Relaxed structures: CdZn2O3

In CdZn2O3, one Zn atom in 10 was replaced by Cu or In. All runs used one cell of 30 atoms, in which the atoms and the lattice relaxed.

Cu substituting for Zn in CdZn2O3 (Imm2), 1 in 10, spin-polarized, relaxed in PBEsol:
30
Lattice="-5.0629 5.0155 2.3085 -5.054 -5.0131 -2.2947 -0.0049 -6.6887 4.6093" pbc="T T T"
O -5.064 -3.345 -0.958
O -5.082 -6.658 -0.948
Zn -6.762 -3.352 0.038
Zn -3.347 -3.32 -0.004
Zn -3.346 -0.017 0.027
O -3.227 -4.993 1.039
O -6.886 1.672 1.048
O -6.861 -5.007 1.125
O -6.857 -1.651 1.053
O -3.249 -1.676 1.091
O -3.251 1.643 1.1
Cd -5.038 -8.365 2.239
Cd -5.021 -5.017 2.284
Zn -1.747 -5.02 2.324
Zn -1.728 -1.655 2.343
Zn -8.405 -1.623 2.265
Cd -5.06 -1.644 2.325
Cd -5.081 1.646 2.318
Cu -8.378 -5.016 2.401
O -8.292 -6.725 3.326
O -8.291 -3.292 3.299
O -1.857 -6.707 3.355
O -1.835 -3.347 3.369
O -5.05 -6.706 3.657
O -5.064 -3.349 3.68
O -5.065 0.004 3.765
Zn -6.771 -6.683 4.587
Zn -6.794 -3.351 4.592
Zn -3.346 -3.4 4.622
Cd -5.07 -1.667 6.835

In substituting for Zn in CdZn2O3 (Imm2), 1 in 10, relaxed in PBEsol:
30
Lattice="-5.0501 4.9947 2.382 -5.0515 -4.9957 -2.3827 -0.0004 -6.6598 4.7636" pbc="T T T"
O -5.04 -6.702 -0.982
O -5.042 -3.319 -0.98
Zn -6.753 -3.308 -0.033
Zn -3.332 -3.312 -0.01
Zn -6.745 -0.013 0.046
Zn -3.331 -0.014 0.008
Cd -0.043 -0.013 0.026
O -6.794 -5.007 1.055
O -3.221 -4.969 1.082
O -6.883 -1.683 1.096
O -3.216 -1.667 1.098
O -3.224 1.64 1.103
O -6.897 1.678 1.065
Cd -5.056 -1.716 2.301
Cd -5.074 1.691 2.285
Cd -5.095 -8.292 2.396
In -8.391 -4.995 2.392
Cd -4.985 -4.995 2.374
Zn -1.749 -4.992 2.393
Zn -1.697 -1.715 2.353
Zn -8.389 -1.607 2.368
O -8.29 -6.741 3.532
O -1.819 -6.64 3.489
O -1.825 -3.336 3.486
O -8.288 -3.248 3.53
O -5.119 -0.005 3.713
O -5.054 -6.64 3.814
O -5.05 -3.32 3.791
Zn -3.34 -3.391 4.756
Zn -6.736 -3.294 4.797
